Relaxed structures: K2AgAuTe2

In K2AgAuTe2, every Te atom was replaced by S or Se. Each began in the structure of K2AgAuTe2, and the atoms and the lattice relaxed within its symmetry.

K2AgAuTe2 (P-6m2), relaxed in PBEsol (our DFT code):
{"group": "P-6m2", "cell": {"a": 4.69, "c": 9.694}, "sites": [["Ag", "1a", 0, 0, 0], ["Au", "1d", "1/3", "2/3", 0.5], ["K", "2i", "2/3", "1/3", 0.2499], ["Te", "1b", 0, 0, 0.5], ["Te", "1c", "1/3", "2/3", 0]]}

K2AgAuTe2 (P-6m2), relaxed in WC (Quantum ESPRESSO):
{"group": "P-6m2", "cell": {"a": 4.716, "c": 9.694}, "sites": [["Ag", "1a", 0, 0, 0], ["Au", "1d", "1/3", "2/3", 0.5], ["K", "2i", "2/3", "1/3", 0.25], ["Te", "1b", 0, 0, 0.5], ["Te", "1c", "1/3", "2/3", 0]]}

K2AgAuTe2 (P-6m2), relaxed in r2SCAN+D3(BJ)-ATM (our DFT code):
{"group": "P-6m2", "cell": {"a": 4.733, "c": 9.487}, "sites": [["Ag", "1a", 0, 0, 0], ["Au", "1d", "1/3", "2/3", 0.5], ["K", "2i", "2/3", "1/3", 0.2499], ["Te", "1b", 0, 0, 0.5], ["Te", "1c", "1/3", "2/3", 0]]}

K2AgAuTe2 (P-6m2), relaxed in HSE06 (our DFT code):
{"group": "P-6m2", "cell": {"a": 4.751, "c": 9.894}, "sites": [["Ag", "1a", 0, 0, 0], ["Au", "1d", "1/3", "2/3", 0.5], ["K", "2i", "2/3", "1/3", 0.25], ["Te", "1b", 0, 0, 0.5], ["Te", "1c", "1/3", "2/3", 0]]}

K2AgAuS2 (P-6m2), relaxed in PBEsol (our DFT code):
{"group": "P-6m2", "cell": {"a": 4.264, "c": 9.244}, "sites": [["Ag", "1a", 0, 0, 0], ["Au", "1d", "1/3", "2/3", 0.5], ["K", "2i", "2/3", "1/3", 0.2485], ["S", "1b", 0, 0, 0.5], ["S", "1c", "1/3", "2/3", 0]]}

K2AgAuS2 (P-6m2), relaxed in WC (Quantum ESPRESSO):
{"group": "P-6m2", "cell": {"a": 4.274, "c": 9.251}, "sites": [["Ag", "1a", 0, 0, 0], ["Au", "1d", "1/3", "2/3", 0.5], ["K", "2i", "2/3", "1/3", 0.2486], ["S", "1b", 0, 0, 0.5], ["S", "1c", "1/3", "2/3", 0]]}

K2AgAuS2 (P-6m2), relaxed in r2SCAN+D3(BJ)-ATM (our DFT code):
{"group": "P-6m2", "cell": {"a": 4.31, "c": 9.04}, "sites": [["Ag", "1a", 0, 0, 0], ["Au", "1d", "1/3", "2/3", 0.5], ["K", "2i", "2/3", "1/3", 0.2484], ["S", "1b", 0, 0, 0.5], ["S", "1c", "1/3", "2/3", 0]]}

K2AgAuS2 (P-6m2), relaxed in HSE06 (our DFT code):
{"group": "P-6m2", "cell": {"a": 4.33, "c": 9.343}, "sites": [["Ag", "1a", 0, 0, 0], ["Au", "1d", "1/3", "2/3", 0.5], ["K", "2i", "2/3", "1/3", 0.2487], ["S", "1b", 0, 0, 0.5], ["S", "1c", "1/3", "2/3", 0]]}

K2AgAuSe2 (P-6m2), relaxed in PBEsol (our DFT code):
{"group": "P-6m2", "cell": {"a": 4.445, "c": 9.364}, "sites": [["Ag", "1a", 0, 0, 0], ["Au", "1d", "1/3", "2/3", 0.5], ["K", "2i", "2/3", "1/3", 0.2492], ["Se", "1b", 0, 0, 0.5], ["Se", "1c", "1/3", "2/3", 0]]}

K2AgAuSe2 (P-6m2), relaxed in WC (Quantum ESPRESSO):
{"group": "P-6m2", "cell": {"a": 4.454, "c": 9.377}, "sites": [["Ag", "1a", 0, 0, 0], ["Au", "1d", "1/3", "2/3", 0.5], ["K", "2i", "2/3", "1/3", 0.2492], ["Se", "1b", 0, 0, 0.5], ["Se", "1c", "1/3", "2/3", 0]]}

K2AgAuSe2 (P-6m2), relaxed in r2SCAN+D3(BJ)-ATM (our DFT code):
{"group": "P-6m2", "cell": {"a": 4.487, "c": 9.144}, "sites": [["Ag", "1a", 0, 0, 0], ["Au", "1d", "1/3", "2/3", 0.5], ["K", "2i", "2/3", "1/3", 0.249], ["Se", "1b", 0, 0, 0.5], ["Se", "1c", "1/3", "2/3", 0]]}

K2AgAuSe2 (P-6m2), relaxed in HSE06 (our DFT code):
{"group": "P-6m2", "cell": {"a": 4.506, "c": 9.514}, "sites": [["Ag", "1a", 0, 0, 0], ["Au", "1d", "1/3", "2/3", 0.5], ["K", "2i", "2/3", "1/3", 0.2491], ["Se", "1b", 0, 0, 0.5], ["Se", "1c", "1/3", "2/3", 0]]}

K2AgAuSe2 (P-6m2), held on the lattice of K2AgAuTe2, relaxed in r2SCAN (our DFT code):
{"group": "P-6m2", "cell": {"a": 4.748, "c": 9.709}, "sites": [["Ag", "1a", 0, 0, 0], ["Au", "1d", "1/3", "2/3", 0.5], ["K", "2i", "2/3", "1/3", 0.2499], ["Se", "1b", 0, 0, 0.5], ["Se", "1c", "1/3", "2/3", 0]]}

K2AgAuSe2 (P-6m2), held on the lattice of K2AgAuTe2, relaxed in PBEsol (our DFT code):
{"group": "P-6m2", "cell": {"a": 4.69, "c": 9.694}, "sites": [["Ag", "1a", 0, 0, 0], ["Au", "1d", "1/3", "2/3", 0.5], ["K", "2i", "2/3", "1/3", 0.2496], ["Se", "1b", 0, 0, 0.5], ["Se", "1c", "1/3", "2/3", 0]]}

K2AgAuSe2 (P-6m2), held on the lattice of K2AgAuTe2, relaxed in WC (Quantum ESPRESSO):
{"group": "P-6m2", "cell": {"a": 4.716, "c": 9.694}, "sites": [["Ag", "1a", 0, 0, 0], ["Au", "1d", "1/3", "2/3", 0.5], ["K", "2i", "2/3", "1/3", 0.25], ["Se", "1b", 0, 0, 0.5], ["Se", "1c", "1/3", "2/3", 0]]}

K2AgAuSe2 (P-6m2), held on the lattice of K2AgAuTe2, relaxed in r2SCAN+D3(BJ)-ATM (our DFT code):
{"group": "P-6m2", "cell": {"a": 4.733, "c": 9.487}, "sites": [["Ag", "1a", 0, 0, 0], ["Au", "1d", "1/3", "2/3", 0.5], ["K", "2i", "2/3", "1/3", 0.2493], ["Se", "1b", 0, 0, 0.5], ["Se", "1c", "1/3", "2/3", 0]]}

K2AgAuSe2 (P-6m2), held on the lattice of K2AgAuTe2, relaxed in HSE06 (our DFT code):
{"group": "P-6m2", "cell": {"a": 4.751, "c": 9.895}, "sites": [["Ag", "1a", 0, 0, 0], ["Au", "1d", "1/3", "2/3", 0.5], ["K", "2i", "2/3", "1/3", 0.2494], ["Se", "1b", 0, 0, 0.5], ["Se", "1c", "1/3", "2/3", 0]]}
